Relaxed structures: GeSi3

In GeSi3, one Si atom in 24 (next to 1 Ge and 3 Si) was replaced by B, P or Co. All runs used one cell of 32 atoms, in which the atoms and the lattice relaxed.

GeSi3 (Cmcm), relaxed in PBEsol (VASP):
{"group": "Cmcm", "cell": {"a": 7.758, "b": 10.96, "c": 3.885}, "sites": [["Ge", "4c", 0, 0.1878, 0.25], ["Si", "4c", 0, 0.3152, 0.75], ["Si", "8g", 0.2473, 0.4388, 0.75]]}

B substituting for Si (next to 1 Ge and 3 Si) in GeSi3 (Cmcm), 1 in 24, relaxed in PBEsol (VASP):
32
Lattice="0 0 7.6639 7.7023 0.0011 3.832 0.0016 10.8736 -3.832" pbc="T T T"
Si 1.903 6.108 -0.958
Si 5.751 10.37 0.762
Si 3.897 8.924 0.94
Ge 7.65 8.896 0.941
Ge 3.87 3.348 1.007
Si 1.91 4.727 0.958
Si 1.944 10.201 0.959
Si 2.005 0.686 2.874
B 5.749 0.667 2.874
Si 4.067 1.836 2.874
Ge 0.011 2.026 2.874
Si 1.914 6.109 2.874
Si 5.801 6.108 2.874
Si 0.005 7.456 2.874
Ge 3.877 7.515 2.874
Si 7.685 7.485 2.874
Ge 3.87 3.348 4.741
Si 7.689 3.383 4.747
Si 1.91 4.727 4.79
Si 5.799 4.752 4.793
Si 3.897 8.924 4.808
Ge 7.65 8.896 4.807
Si 1.944 10.201 4.789
Si 5.751 10.37 4.986
Si 5.755 0.637 6.706
Si 1.891 0.69 6.706
Si 3.843 2 6.706
Si 5.799 6.11 6.706
Ge 3.849 7.485 6.706
Si 5.799 4.752 8.619
Si 7.689 3.383 8.665
Ge 7.491 1.878 10.538

P substituting for Si (next to 1 Ge and 3 Si) in GeSi3 (Cmcm), 1 in 24, relaxed in PBEsol (VASP):
32
Lattice="0 0 7.77 7.7452 0.0037 3.885 0.0053 10.9039 -3.885" pbc="T T T"
Si 1.913 6.115 -0.971
Ge 3.891 3.4 0.971
Si 1.916 4.773 0.972
Si 3.872 8.896 0.959
Ge 7.748 8.87 0.957
Si 1.962 10.236 0.971
Si 5.783 10.248 0.976
Si 1.972 0.648 2.914
P 5.781 0.655 2.914
Ge 0.018 2.048 2.914
Si 3.89 2 2.914
Si 1.92 6.113 2.914
Si 5.836 6.123 2.914
Si 0.003 7.462 2.914
Ge 3.89 7.517 2.914
Si 7.736 7.489 2.914
Ge 3.891 3.4 4.856
Si 7.733 3.441 4.868
Si 1.916 4.773 4.856
Si 5.833 4.797 4.857
Si 3.872 8.896 4.868
Ge 7.748 8.87 4.87
Si 1.962 10.236 4.856
Si 5.783 10.248 4.851
Si 1.959 0.647 6.799
Si 5.786 0.692 6.799
Si 3.86 2.023 6.799
Ge 0.01 2.055 6.799
Si 5.832 6.121 6.799
Ge 3.873 7.497 6.799
Si 7.733 3.441 8.73
Si 5.833 4.797 8.74

Co substituting for Si (next to 1 Ge and 3 Si) in GeSi3 (Cmcm), 1 in 24, spin-polarized, relaxed in PBEsol (VASP):
32
Lattice="0 0 7.7833 7.7075 0.0026 3.8916 0.0038 10.8627 -3.8916" pbc="T T T"
Si 1.921 6.094 -0.973
Si 5.749 10.318 0.927
Ge 3.872 3.352 1.008
Si 1.914 4.754 0.975
Si 3.87 8.886 0.965
Ge 7.678 8.858 0.964
Si 1.943 10.204 0.974
Co 5.777 0.565 2.919
Si 1.993 0.658 2.919
Si 4.026 1.877 2.919
Ge 0.023 2.05 2.919
Si 1.897 6.098 2.919
Si 5.806 6.093 2.919
Ge 3.87 7.492 2.919
Si 7.701 7.461 2.919
Ge 3.872 3.352 4.83
Si 7.697 3.401 4.849
Si 1.914 4.754 4.862
Si 5.8 4.767 4.869
Si 3.87 8.886 4.872
Ge 7.678 8.858 4.873
Si 1.943 10.204 4.864
Si 5.749 10.318 4.911
Si 1.915 0.661 6.81
Si 5.757 0.681 6.81
Si 3.837 2.029 6.81
Si 5.8 6.098 6.81
Ge 3.862 7.493 6.81
Si 7.7 7.462 6.81
Si 7.697 3.401 8.771
Si 5.8 4.767 8.752
Ge 7.576 1.959 10.702
